Tetragonal Nb4Mn2Ir4NiPtAl4 from first principles

This crystal was derived from Hf2FeIr2NiAl2 (P-4m2) by replacing Fe by Mn, then replacing 50% of the Ni by Pt in an ordered pattern, then replacing Hf by Nb.

How was it computed?
The geometry is from r2SCAN (our DFT code, 500 eV cutoff) under symmetry constraints. Single-point runs followed with the hybrid HSE06 (our DFT code). Values from the machine-learned potential MACE-MPA-0 follow a separate relaxation.

Computing times, on virtual CPUs of a shared AMD EPYC server
Method | k-points | One run
r2SCAN (our DFT code) | 5×5×5 | 1.7 min on 1 CPU
r2SCAN (VASP) | 5×5×5 | not given
r2SCAN (our DFT code, second run) | 5×5×5 | 61 s on 1 CPU
MN15-L (VASP) | 5×5×5 | not given
HSE06 (our DFT code) | 5×5×5 | 91 s on 8 CPUs
HSE03 (our DFT code) | 5×5×5 | 1.8 min on 8 CPUs
MACE-MPA-0 | n/a | under 1 s on 1 CPU
One run is the wall time to compute the 16-atom cell from scratch, at fixed geometry with those k-points, plus any analysis of its bands, orbitals and charges, which differs between methods.

The properties listed below are for a state with no moment on Mn or Ni. The formation energy's elemental references include antiferromagnetic fcc Mn. HSE06 tends to make a metal's bands too wide and its moments too large, so a GGA is often nearer to measurement. The density of states is a broadened average over interpolated bands, and can be 20% or more from the value at the Fermi level itself.

Where are the atoms?
The crystal is tetragonal (I-42m). Its primitive cell in fractional coordinates:
a, b, c = 5.813, 5.813, 8.003 Å; α, β, γ = 111.3°, 111.3°, 90°
Al 0.6281 0.1281 0.7527
Al 0.1245 0.6245 0.7527
Al 0.8719 0.8755 0.2473
Al 0.3755 0.3719 0.2473
Mn 0 0 0
Mn 0.5 0.5 0
Pt 0.25 0.75 0.5
Ni 0.75 0.25 0.5
Nb 0.3715 0.8715 0.2358
Nb 0.8644 0.3644 0.2358
Nb 0.1285 0.1356 0.7642
Nb 0.6357 0.6285 0.7642
Ir 0.0005 0.5005 0.0011
Ir 0.4995 0.9995 0.9989
Ir 0.25 0.25 0.5
Ir 0.75 0.75 0.5

What does the calculation predict?
Property | r2SCAN | HSE06 | MACE-MPA-0
Formation energy (eV/atom) | −0.566 | n/a | −0.581
Volume per atom (Å³) | 14.50 | n/a | 14.72
Bulk modulus (GPa) | n/a | n/a | 221
Density of states within 0.4 eV of E_F (states/eV per atom) | 0.53 | 0.42 | n/a

It has no band gap in r2SCAN, and the states at the Fermi level are mainly Mn d, Nb d and Ir d. It has none in HSE06 or HSE03 either.

What is known of its stability?
At 0 K, MACE-MPA-0 finds no imaginary vibration in a supercell of 64 atoms.